Relaxed structures: Sc8Fe3RuPd4

A uniaxial stress strained Sc8Fe3RuPd4 along [001]. Positive strain is tensile. The atoms and the rest of the lattice relaxed, so that the only stress is the imposed one.

Sc8Fe3RuPd4 (I4/mmm), -0.5% uniaxial strain along [001], relaxed in r2SCAN (VASP):
{"group": "I4/mmm", "cell": {"a": 6.437, "c": 12.735}, "sites": [["Fe", "2a", 0, 0, 0], ["Fe", "4c", 0, 0.5, 0], ["Pd", "4d", 0, 0.5, 0.25], ["Pd", "4e", 0, 0, 0.2503], ["Ru", "2b", 0, 0, 0.5], ["Sc", "16m", 0.2478, 0.2478, 0.1168]]}

Sc8Fe3RuPd4 (I4/mmm), -0.5% uniaxial strain along [001], relaxed in PBEsol (VASP):
{"group": "I4/mmm", "cell": {"a": 6.365, "c": 12.632}, "sites": [["Fe", "2a", 0, 0, 0], ["Fe", "4c", 0, 0.5, 0], ["Pd", "4d", 0, 0.5, 0.25], ["Pd", "4e", 0, 0, 0.2509], ["Ru", "2b", 0, 0, 0.5], ["Sc", "16m", 0.2476, 0.2476, 0.1169]]}

Sc8Fe3RuPd4 (I4/mmm), +0.5% uniaxial strain along [001], relaxed in r2SCAN (VASP):
{"group": "I4/mmm", "cell": {"a": 6.421, "c": 12.863}, "sites": [["Fe", "2a", 0, 0, 0], ["Fe", "4c", 0, 0.5, 0], ["Pd", "4d", 0, 0.5, 0.25], ["Pd", "4e", 0, 0, 0.2504], ["Ru", "2b", 0, 0, 0.5], ["Sc", "16m", 0.2479, 0.2479, 0.1165]]}

Sc8Fe3RuPd4 (I4/mmm), +0.5% uniaxial strain along [001], relaxed in PBEsol (VASP):
{"group": "I4/mmm", "cell": {"a": 6.347, "c": 12.759}, "sites": [["Fe", "2b", 0, 0, 0.5], ["Fe", "4c", 0, 0.5, 0], ["Pd", "4d", 0, 0.5, 0.25], ["Pd", "4e", 0, 0, 0.249], ["Ru", "2a", 0, 0, 0], ["Sc", "16m", 0.2476, 0.2476, 0.3834]]}

Sc8Fe3RuPd4 (I4/mmm), +1% uniaxial strain along [001], relaxed in r2SCAN (VASP):
{"group": "I4/mmm", "cell": {"a": 6.413, "c": 12.927}, "sites": [["Fe", "2b", 0, 0, 0.5], ["Fe", "4c", 0, 0.5, 0], ["Pd", "4d", 0, 0.5, 0.25], ["Pd", "4e", 0, 0, 0.2496], ["Ru", "2a", 0, 0, 0], ["Sc", "16m", 0.2479, 0.2479, 0.3836]]}

Sc8Fe3RuPd4 (I4/mmm), +1% uniaxial strain along [001], relaxed in PBEsol (VASP):
{"group": "I4/mmm", "cell": {"a": 6.338, "c": 12.822}, "sites": [["Fe", "2b", 0, 0, 0.5], ["Fe", "4c", 0, 0.5, 0], ["Pd", "4d", 0, 0.5, 0.25], ["Pd", "4e", 0, 0, 0.2489], ["Ru", "2a", 0, 0, 0], ["Sc", "16m", 0.2476, 0.2476, 0.3836]]}

Sc8Fe3RuPd4 (I4/mmm), +1% uniaxial strain along [001], other dimensions held, relaxed in r2SCAN (VASP):
{"group": "I4/mmm", "cell": {"a": 6.429, "c": 12.927}, "sites": [["Fe", "2b", 0, 0, 0.5], ["Fe", "4c", 0, 0.5, 0], ["Pd", "4d", 0, 0.5, 0.25], ["Pd", "4e", 0, 0, 0.2496], ["Ru", "2a", 0, 0, 0], ["Sc", "16m", 0.2479, 0.2479, 0.3836]]}

Sc8Fe3RuPd4 (I4/mmm), +1% uniaxial strain along [001], other dimensions held, relaxed in PBEsol (VASP):
{"group": "I4/mmm", "cell": {"a": 6.356, "c": 12.822}, "sites": [["Fe", "2b", 0, 0, 0.5], ["Fe", "4c", 0, 0.5, 0], ["Pd", "4d", 0, 0.5, 0.25], ["Pd", "4e", 0, 0, 0.249], ["Ru", "2a", 0, 0, 0], ["Sc", "16m", 0.2477, 0.2477, 0.3836]]}
